Relaxed structures: Ti4HgPbC2

One point defect at a time was put into Ti4HgPbC2: Hg-on-Pb antisite; Ti interstitial. The perfect cell has 32 atoms. Its lattice was held, and the atoms relaxed.

A neutral Hg-on-Pb antisite in Ti4HgPbC2 (P-6m2), 32-atom cell, relaxed in PBEsol:
{"group": "P-6m2", "cell": {"a": 6.272, "c": 13.876}, "sites": [["C", "2i", "2/3", "1/3", 0.2502], ["C", "6n", 0.1668, 0.3336, 0.2517], ["Hg", "1a", 0, 0, 0], ["Hg", "1d", "1/3", "2/3", 0.5], ["Hg", "3k", 0.3336, 0.1668, 0.5], ["Pb", "3j", 0.0003, 0.5002, 0], ["Ti", "2g", 0, 0, 0.3312], ["Ti", "2h", "1/3", "2/3", 0.1729], ["Ti", "6n", 0.3296, 0.1648, 0.1721], ["Ti", "6n", 0.5003, 0.0005, 0.3308]]}

A neutral Ti interstitial in Ti4HgPbC2 (P-6m2), 32-atom cell, relaxed in PBEsol:
{"group": "P3", "cell": {"a": 6.272, "c": 13.876}, "sites": [["C", "1a", 0, 0, 0.2484], ["C", "1a", 0, 0, 0.7419], ["C", "3d", 0.0072, 0.5042, 0.7551], ["C", "3d", 0.4995, 0.4966, 0.245], ["Hg", "1c", "2/3", "1/3", 0.5011], ["Hg", "3d", 0.1402, 0.7587, 0.4828], ["Pb", "1b", "1/3", "2/3", 0.9977], ["Pb", "3d", 0.3328, 0.1666, 0.9989], ["Ti", "1a", 0, 0, 0.5773], ["Ti", "1b", "1/3", "2/3", 0.3179], ["Ti", "1b", "1/3", "2/3", 0.6731], ["Ti", "1c", "2/3", "1/3", 0.1675], ["Ti", "1c", "2/3", "1/3", 0.8324], ["Ti", "3d", 0.1638, 0.3284, 0.8288], ["Ti", "3d", 0.1651, 0.3305, 0.1675], ["Ti", "3d", 0.3355, 0.163, 0.3258], ["Ti", "3d", 0.3601, 0.1807, 0.6769]]}
